LaY2Co4Ga2 (C2/m)

The starting structure is a calculated one from the Open Quantum Materials Database.

How was it computed?
The geometry is from r2SCAN (VASP, 450 eV cutoff) under symmetry constraints. Single-point runs followed with GAM (VASP). Values from PBEsol (VASP) and the machine-learned potential PET-OMat-S follow a separate relaxation.

Computing times, on virtual CPUs of a shared AMD EPYC server
Method | k-points | One run
r2SCAN (VASP) | 9×9×4 | not given
r2SCAN (GPAW) | 9×9×4 | 19 min on 8 CPUs
PBEsol (VASP) | 9×9×4 | not given
GAM (VASP) | 9×9×4 | not given
PET-OMat-S | n/a | under 1 s on 1 CPU
PBEsol+DMFT (w2dynamics) | 10×10×4 | not given
One run is the wall time to compute the 9-atom cell from scratch, at fixed geometry with those k-points, plus any analysis of its bands, orbitals and charges, which differs between methods. DMFT's k-points and times are for primitive cells, which can have fewer atoms, and one run covers its bands and all the iterations of its loop.

r2SCAN tends to overstate a metal's moments. GAM is a nonseparable gradient functional of the Minnesota family, made for molecules, including those with transition metals. The density of states is a broadened average over interpolated bands, and can be 20% or more from the value at the Fermi level itself. The spins were started parallel, and another order may lie lower.

Where are the atoms?
The crystal is monoclinic (C2/m). Its primitive cell in POSCAR format:
LaY2Co4Ga2
1.0
-0.8267 -2.0904 -5.0687
-0.8267 2.0904 -5.0687
7.995 0 0.2112
Co Ga Y La
4 2 2 1
Direct
0.0811 0.0811 0.6246
0.9189 0.9189 0.3754
0.2418 0.2418 0.9219
0.7582 0.7582 0.0781
0.3257 0.3257 0.2306
0.6743 0.6743 0.7694
0.3729 0.3729 0.6148
0.6271 0.6271 0.3852
0 0 0

What does the calculation predict?
Property | r2SCAN | PBEsol | PET-OMat-S | GAM
Formation energy (eV/atom) | −0.333 | −0.385 | −0.372 | n/a
Spin moment per atom (μB) | 0.57 | 0.08 | n/a | 0.47
Volume per atom (Å³) | 18.74 | 17.45 | 18.27 | n/a
Bulk modulus (GPa) | n/a | n/a | 92 | n/a
Density of states at E_F (states/eV per atom) | 0.66 | 0.91 | n/a | 1.05

It has no band gap in r2SCAN. Dynamical mean-field theory (PBEsol+DMFT in w2dynamics; U = 7.3 eV and J = 0.88 eV on Co d; no 4f states) describes the paramagnet at 600 K. Such results depend on U and J. The paramagnet is a Fermi liquid. It has a mass enhancement of 1.6 and no large unscreened d moment.

What is known of its stability?
At 0 K, PET-OMat-S finds no imaginary vibration in a supercell of 72 atoms.